Tetragonal Mo2Fe2N from first principles

Mo2Fe2N was modelled from Cr2Fe2N (P4/mmm; itself made from Mn4N by substitution) by replacing Cr by Mo.

Structure relaxed by PBEsol in a DFT program. Also run on that structure: r2SCAN. Relaxed separately: the machine-learned potential MACE-MPA-0.

Computing times, on virtual CPUs of a shared Intel Xeon (Granite Rapids) server
Method | k-points | One run
PBEsol | 11×11×11 | 2.3 min on 1 CPU
r2SCAN | 11×11×11 | 86 s on 2 CPUs
MACE-MPA-0 | n/a | under 1 s on 1 CPU
One run is the wall time to compute the 5-atom cell from scratch, at fixed geometry with those k-points, plus any analysis of its bands, orbitals and charges, which differs between methods.

The density of states is a broadened average over interpolated bands, and can be 20% or more from the value at the Fermi level itself. Bulk Mo2Fe2N was computed with parallel spins. At its relaxed geometry under PBEsol, the lower of two antiparallel starts ends within 15 meV per magnetic atom, so the true order is left open.

The crystal is tetragonal (P4/mmm). Its primitive cell in JSON:
{"lattice_angstrom": [[2.6509, 0.0, 2.6509], [2.6509, 0.0, -2.6509], [0.0, 4.0231, 0.0]], "species": ["N", "Mo", "Mo", "Fe", "Fe"], "fractional": [[0.5, 0.5, 0.5], [0.0, 0.0, 0.0], [0.5, 0.5, 0.0], [0.5, 0.0, 0.5], [0.0, 0.5, 0.5]]}

Formation energy (eV/atom): PBEsol gives −0.097, MACE-MPA-0 gives −0.017
Spin moment per atom (μB): PBEsol gives 0.19, r2SCAN gives 0.65
Volume per atom (Å³): PBEsol gives 11.31, MACE-MPA-0 gives 12.00
Bulk modulus (GPa): MACE-MPA-0 gives 205
Density of states at E_F (states/eV per atom): PBEsol gives 0.94, r2SCAN gives 0.83

It has no band gap in PBEsol, and the states at the Fermi level are mainly Fe d and Mo d.

At 0 K, MACE-MPA-0 finds no imaginary vibration in a supercell of 40 atoms.